Relaxed structures: Ti3RhZn2

One point defect at a time was put into Ti3RhZn2: Ti vacancy (next to 9 Ti and 5 Zn); C interstitial. The perfect cell has 24 atoms. Its lattice was held, and the atoms relaxed.

Ti3RhZn2 (P4mm), relaxed in r2SCAN (our DFT code):
{"group": "P4mm", "cell": {"a": 3.142, "c": 9.244}, "sites": [["Rh", "1a", 0, 0, 0.1453], ["Ti", "1a", 0, 0, 0.4742], ["Ti", "1b", 0.5, 0.5, 0.0005], ["Ti", "1b", 0.5, 0.5, 0.6567], ["Zn", "1a", 0, 0, 0.8281], ["Zn", "1b", 0.5, 0.5, 0.3043]]}

Ti3RhZn2 (P4mm), relaxed in BEEF-vdW (VASP):
{"group": "P4mm", "cell": {"a": 3.167, "c": 9.376}, "sites": [["Rh", "1b", 0.5, 0.5, 0.1435], ["Ti", "1a", 0, 0, 0.6562], ["Ti", "1a", 0, 0, 0.9997], ["Ti", "1b", 0.5, 0.5, 0.4768], ["Zn", "1a", 0, 0, 0.3056], ["Zn", "1b", 0.5, 0.5, 0.8274]]}

A neutral Ti vacancy (next to 9 Ti and 5 Zn) in Ti3RhZn2 (P4mm), 24-atom cell, relaxed in r2SCAN (our DFT code):
{"group": "I4mm", "cell": {"a": 6.283, "c": 18.488}, "sites": [["Rh", "8c", 0.2481, 0.2481, 0.4278], ["Ti", "2a", 0, 0, 0.505], ["Ti", "2a", 0, 0, 0.6717], ["Ti", "2a", 0, 0, 0.992], ["Ti", "4b", 0, 0.5, 0.0001], ["Ti", "4b", 0, 0.5, 0.1704], ["Ti", "8c", 0.2389, 0.2389, 0.259], ["Zn", "2a", 0, 0, 0.3503], ["Zn", "2a", 0, 0, 0.8412], ["Zn", "4b", 0, 0.5, 0.3454], ["Zn", "8c", 0.2214, 0.2214, 0.0928]]}

A neutral Ti vacancy (next to 9 Ti and 5 Zn) in Ti3RhZn2 (P4mm), 24-atom cell, relaxed in PBEsol (our DFT code):
{"group": "I4mm", "cell": {"a": 6.239, "c": 18.371}, "sites": [["Rh", "8c", 0.2482, 0.2482, 0.4279], ["Ti", "2a", 0, 0, 0.5062], ["Ti", "2a", 0, 0, 0.6719], ["Ti", "2a", 0, 0, 0.9924], ["Ti", "4b", 0, 0.5, 0.0004], ["Ti", "4b", 0, 0.5, 0.1703], ["Ti", "8c", 0.2382, 0.2382, 0.2584], ["Zn", "2a", 0, 0, 0.3503], ["Zn", "2a", 0, 0, 0.8407], ["Zn", "4b", 0, 0.5, 0.3452], ["Zn", "8c", 0.2224, 0.2224, 0.093]]}

A neutral Ti vacancy (next to 9 Ti and 5 Zn) in Ti3RhZn2 (P4mm), 24-atom cell, relaxed in BEEF-vdW (VASP):
{"group": "I4mm", "cell": {"a": 6.333, "c": 18.752}, "sites": [["Rh", "8c", 0.2481, 0.2481, 0.429], ["Ti", "2a", 0, 0, 0.506], ["Ti", "2a", 0, 0, 0.6725], ["Ti", "2a", 0, 0, 0.9931], ["Ti", "4b", 0, 0.5, 0.0005], ["Ti", "4b", 0, 0.5, 0.1706], ["Ti", "8c", 0.2381, 0.2381, 0.2575], ["Zn", "2a", 0, 0, 0.3499], ["Zn", "2a", 0, 0, 0.8405], ["Zn", "4b", 0, 0.5, 0.3448], ["Zn", "8c", 0.2257, 0.2257, 0.0927]]}

A neutral C interstitial in Ti3RhZn2 (P4mm), 24-atom cell, relaxed in r2SCAN (our DFT code):
{"group": "I4mm", "cell": {"a": 6.283, "c": 18.488}, "sites": [["C", "2a", 0, 0, 0.421], ["Rh", "2a", 0, 0, 0.175], ["Rh", "2a", 0, 0, 0.6725], ["Rh", "4b", 0, 0.5, 0.1727], ["Ti", "2a", 0, 0, 0.0018], ["Ti", "2a", 0, 0, 0.5254], ["Ti", "4b", 0, 0.5, 0.0106], ["Ti", "8c", 0.2386, 0.2386, 0.416], ["Ti", "8c", 0.2444, 0.2444, 0.7442], ["Zn", "2a", 0, 0, 0.3165], ["Zn", "2a", 0, 0, 0.8366], ["Zn", "4b", 0, 0.5, 0.3311], ["Zn", "8c", 0.2389, 0.2389, 0.0936]]}

A neutral C interstitial in Ti3RhZn2 (P4mm), 24-atom cell, relaxed in PBEsol (our DFT code):
25
Lattice="0 6.2386 0 -6.2386 0 0 3.1193 3.1193 9.1857" pbc="T T T"
Zn -4.679 1.532 1.305
Zn -1.56 1.532 1.579
Zn -4.679 4.65 1.579
Zn -1.56 4.65 1.675
Ti -3.187 3.023 3.131
Ti 0.068 3.023 3.131
Ti -3.187 6.278 3.13
Ti 0.068 6.278 3.13
C -4.679 1.531 3.227
Ti -1.56 4.651 4.706
Ti 1.56 4.651 4.863
Ti -1.56 7.769 4.863
Ti 1.56 7.77 5.15
Zn -3.05 3.16 6.392
Zn -0.07 3.16 6.392
Zn -3.05 6.141 6.393
Zn -0.069 6.141 6.393
Rh 1.56 4.65 7.846
Rh -1.56 7.77 7.846
Rh 1.56 7.77 7.838
Rh -1.56 4.65 7.892
Ti 0.036 6.246 9.17
Ti 3.083 6.246 9.17
Ti 0.036 9.293 9.17
Ti 3.083 9.293 9.17

A neutral C interstitial in Ti3RhZn2 (P4mm), 24-atom cell, relaxed in BEEF-vdW (VASP):
{"group": "I4mm", "cell": {"a": 6.333, "c": 18.752}, "sites": [["C", "2a", 0, 0, 0.4214], ["Rh", "2a", 0, 0, 0.1758], ["Rh", "2a", 0, 0, 0.6723], ["Rh", "4b", 0, 0.5, 0.1734], ["Ti", "2a", 0, 0, 0.0004], ["Ti", "2a", 0, 0, 0.525], ["Ti", "4b", 0, 0.5, 0.0091], ["Ti", "8c", 0.2381, 0.2381, 0.4164], ["Ti", "8c", 0.2441, 0.2441, 0.7445], ["Zn", "2a", 0, 0, 0.3166], ["Zn", "2a", 0, 0, 0.8371], ["Zn", "4b", 0, 0.5, 0.3316], ["Zn", "8c", 0.2385, 0.2385, 0.0928]]}
